Relaxed structures: MgAl2O4

Hydrostatic pressure was applied to MgAl2O4. The atoms and the lattice relaxed at each pressure.

MgAl2O4 (Fd-3m), at 1.5 GPa, relaxed in PBEsol (VASP):
{"group": "Fd-3m", "origin": 2, "cell": {"a": 8.085}, "sites": [["Al", "16d", 0, 0, 0.5], ["Mg", "8a", 0.125, 0.125, 0.125], ["O", "32e", 0.0134, 0.0134, 0.7366]]}

MgAl2O4 (Fd-3m), at 3 GPa, relaxed in PBEsol (VASP):
{"group": "Fd-3m", "origin": 2, "cell": {"a": 8.065}, "sites": [["Al", "16d", 0, 0, 0.5], ["Mg", "8a", 0.125, 0.125, 0.125], ["O", "32e", 0.0133, 0.0133, 0.7367]]}

MgAl2O4 (Fd-3m), at 4.5 GPa, relaxed in PBEsol (VASP):
{"group": "Fd-3m", "origin": 2, "cell": {"a": 8.045}, "sites": [["Al", "16d", 0, 0, 0.5], ["Mg", "8a", 0.125, 0.125, 0.125], ["O", "32e", 0.0133, 0.0133, 0.7367]]}
